Tetragonal Rh4Ir2In2BC from first principles

This crystal was derived from Rh2NiInB (P4/mmm) by replacing 50% of the B by C in an ordered pattern, then replacing Ni by Ir.

Method
The geometry is from r2SCAN (our DFT code, 500 eV cutoff) under symmetry constraints. Single-point runs followed with the hybrid HSE06 (our DFT code). Values from PBEsol (our DFT code) and the machine-learned potential PET-OMat-S follow a separate relaxation.

Computing times, on virtual CPUs of a shared AMD EPYC server
Method | k-points | One run
r2SCAN (our DFT code) | 7×7×7 | 60 s on 1 CPU
r2SCAN (VASP) | 7×7×7 | not given
PBEsol (our DFT code) | 7×7×7 | 40 s on 1 CPU
rMGGAC (VASP) | 7×7×7 | not given
SCAN (VASP) | 7×7×7 | not given
HSE06 (our DFT code) | 7×7×7 | 62 s on 8 CPUs
PET-OMat-S | n/a | under 1 s on 1 CPU
One run is the wall time to compute the 10-atom cell from scratch, at fixed geometry with those k-points, plus any analysis of its bands, orbitals and charges, which differs between methods.

The formation energy's elemental references include diamond-cubic C. HSE06 tends to make a metal's bands too wide and its moments too large, so a GGA is often nearer to measurement. The density of states is a broadened average over interpolated bands, and can be 20% or more from the value at the Fermi level itself.

Structure
The crystal is tetragonal (I4/mmm). Its primitive cell in extended XYZ format, in Å:
10
Lattice="4.1262 0 4.0739 0 4.1262 4.0739 0 -4.1262 4.0739" pbc="T T T"
C 0 0 2.037
B 0 0 6.111
Ir 0 0 0.025
Ir 0 0 4.049
Rh 0 2.049 2.037
Rh 0 -2.049 2.037
Rh 2.049 0 2.037
Rh 2.077 0 6.111
In 2.063 -2.063 4.074
In 2.063 2.063 4.074

Stability
At 0 K, PBEsol finds no imaginary vibration at the zone centre.

Properties
Property | Method and value
Formation energy (eV/atom) | r2SCAN gives −0.227, PBEsol gives −0.182, PET-OMat-S gives −0.178
Volume per atom (Å³) | r2SCAN gives 13.87, PBEsol gives 13.68, PET-OMat-S gives 14.19
Bulk modulus (GPa) | PBEsol gives 243, PET-OMat-S gives 211
Density of states at E_F (states/eV per atom) | r2SCAN gives 0.51, HSE06 gives 0.40, PBEsol gives 0.51
Shear modulus (GPa) | PBEsol gives 92, PET-OMat-S gives 87
Debye temperature from elasticity (K) | PBEsol gives 376, PET-OMat-S gives 366
Highest phonon at Γ (cm⁻¹) | PBEsol gives 810, PET-OMat-S gives 780

It has no band gap in r2SCAN, and the states at the Fermi level are mainly Rh d and Ir d. It has none in HSE06 either.